Relaxed structures: Cr2B

In Cr2B, one Cr atom in 16 was replaced by Ti or Mn. All runs used one cell of 24 atoms, in which the atoms and the lattice relaxed.

Ti substituting for Cr in Cr2B (I4/mcm), 1 in 16, relaxed in r2SCAN:
{"group": "Imm2", "cell": {"a": 7.275, "b": 8.564, "c": 7.253}, "sites": [["B", "8e", 0.2455, 0.1344, 0.7511], ["B", "8e", 0.249, 0.1264, 0.2512], ["Cr", "2a", 0, 0, 0.166], ["Cr", "2a", 0, 0, 0.8329], ["Cr", "2b", 0, 0.5, 0.8176], ["Cr", "4c", 0.1628, 0, 0.5019], ["Cr", "4c", 0.1697, 0.5, 0.4979], ["Cr", "4d", 0, 0.2471, 0.3374], ["Cr", "4d", 0, 0.252, 0.6664], ["Cr", "8e", 0.1672, 0.2495, 0.0014], ["Ti", "2b", 0, 0.5, 0.1613]]}

Ti substituting for Cr in Cr2B (I4/mcm), 1 in 16, relaxed in PBEsol:
{"group": "Imm2", "cell": {"a": 7.242, "b": 8.535, "c": 7.218}, "sites": [["B", "8e", 0.2454, 0.1334, 0.751], ["B", "8e", 0.2491, 0.1262, 0.2513], ["Cr", "2a", 0, 0, 0.1655], ["Cr", "2a", 0, 0, 0.8338], ["Cr", "2b", 0, 0.5, 0.8195], ["Cr", "4c", 0.1625, 0, 0.5019], ["Cr", "4c", 0.1687, 0.5, 0.4982], ["Cr", "4d", 0, 0.2477, 0.3373], ["Cr", "4d", 0, 0.2517, 0.6658], ["Cr", "8e", 0.1666, 0.2492, 0.0013], ["Ti", "2b", 0, 0.5, 0.1605]]}

Ti substituting for Cr in Cr2B (I4/mcm), 1 in 16, relaxed in r2SCAN+rVV10:
{"group": "Imm2", "cell": {"a": 7.263, "b": 8.546, "c": 7.241}, "sites": [["B", "8e", 0.2455, 0.134, 0.7511], ["B", "8e", 0.249, 0.1262, 0.2512], ["Cr", "2a", 0, 0, 0.1658], ["Cr", "2a", 0, 0, 0.8331], ["Cr", "2b", 0, 0.5, 0.818], ["Cr", "4c", 0.1627, 0, 0.5019], ["Cr", "4c", 0.1695, 0.5, 0.4979], ["Cr", "4d", 0, 0.2472, 0.3375], ["Cr", "4d", 0, 0.2519, 0.6663], ["Cr", "8e", 0.1671, 0.2494, 0.0014], ["Ti", "2b", 0, 0.5, 0.161]]}

Ti substituting for Cr in Cr2B (I4/mcm), 1 in 16, relaxed in HSE06:
{"group": "Imm2", "cell": {"a": 7.226, "b": 8.522, "c": 7.205}, "sites": [["B", "8e", 0.2448, 0.1343, 0.7508], ["B", "8e", 0.2492, 0.1256, 0.2514], ["Cr", "2a", 0, 0, 0.1663], ["Cr", "2a", 0, 0, 0.8324], ["Cr", "2b", 0, 0.5, 0.8146], ["Cr", "4c", 0.1619, 0, 0.5024], ["Cr", "4c", 0.173, 0.5, 0.4971], ["Cr", "4d", 0, 0.2462, 0.3373], ["Cr", "4d", 0, 0.2531, 0.6671], ["Cr", "8e", 0.1687, 0.2495, 0.0018], ["Ti", "2b", 0, 0.5, 0.1625]]}

Mn substituting for Cr in Cr2B (I4/mcm), 1 in 16, relaxed in r2SCAN:
{"group": "Imm2", "cell": {"a": 7.213, "b": 8.465, "c": 7.223}, "sites": [["B", "8e", 0.2483, 0.3771, 0.25], ["B", "8e", 0.2499, 0.3749, 0.7494], ["Cr", "2a", 0, 0, 0.1658], ["Cr", "2a", 0, 0, 0.8329], ["Cr", "2b", 0, 0.5, 0.837], ["Cr", "4c", 0.1648, 0.5, 0.5009], ["Cr", "4c", 0.1665, 0, 0.4987], ["Cr", "4d", 0, 0.2494, 0.3343], ["Cr", "4d", 0, 0.2499, 0.666], ["Cr", "8e", 0.1654, 0.2507, 0.9997], ["Mn", "2b", 0, 0.5, 0.1682]]}

Mn substituting for Cr in Cr2B (I4/mcm), 1 in 16, relaxed in PBEsol:
{"group": "Imm2", "cell": {"a": 7.181, "b": 8.445, "c": 7.19}, "sites": [["B", "8e", 0.2485, 0.3767, 0.25], ["B", "8e", 0.2499, 0.3747, 0.7494], ["Cr", "2a", 0, 0, 0.1655], ["Cr", "2a", 0, 0, 0.8337], ["Cr", "2b", 0, 0.5, 0.8374], ["Cr", "4c", 0.1646, 0.5, 0.5009], ["Cr", "4c", 0.1658, 0, 0.4989], ["Cr", "4d", 0, 0.2496, 0.3347], ["Cr", "4d", 0, 0.2499, 0.6653], ["Cr", "8e", 0.1648, 0.2506, 0.9997], ["Mn", "2b", 0, 0.5, 0.1674]]}

Mn substituting for Cr in Cr2B (I4/mcm), 1 in 16, relaxed in r2SCAN+rVV10:
{"group": "Imm2", "cell": {"a": 7.2, "b": 8.45, "c": 7.21}, "sites": [["B", "8e", 0.2483, 0.377, 0.25], ["B", "8e", 0.2499, 0.3749, 0.7494], ["Cr", "2a", 0, 0, 0.1657], ["Cr", "2a", 0, 0, 0.8331], ["Cr", "2b", 0, 0.5, 0.8371], ["Cr", "4c", 0.1647, 0.5, 0.5009], ["Cr", "4c", 0.1663, 0, 0.4988], ["Cr", "4d", 0, 0.2494, 0.3343], ["Cr", "4d", 0, 0.2499, 0.6658], ["Cr", "8e", 0.1653, 0.2507, 0.9997], ["Mn", "2b", 0, 0.5, 0.1681]]}

Mn substituting for Cr in Cr2B (I4/mcm), 1 in 16, relaxed in HSE06:
{"group": "Imm2", "cell": {"a": 7.166, "b": 8.409, "c": 7.175}, "sites": [["B", "8e", 0.2484, 0.3764, 0.2505], ["B", "8e", 0.2499, 0.1257, 0.2488], ["Cr", "2a", 0, 0, 0.1677], ["Cr", "2a", 0, 0, 0.8307], ["Cr", "2b", 0, 0.5, 0.8352], ["Cr", "4c", 0.1653, 0.5, 0.5008], ["Cr", "4c", 0.1693, 0, 0.4986], ["Cr", "4d", 0, 0.2491, 0.3326], ["Cr", "4d", 0, 0.2504, 0.6674], ["Cr", "8e", 0.1665, 0.2516, 0.9995], ["Mn", "2b", 0, 0.5, 0.172]]}
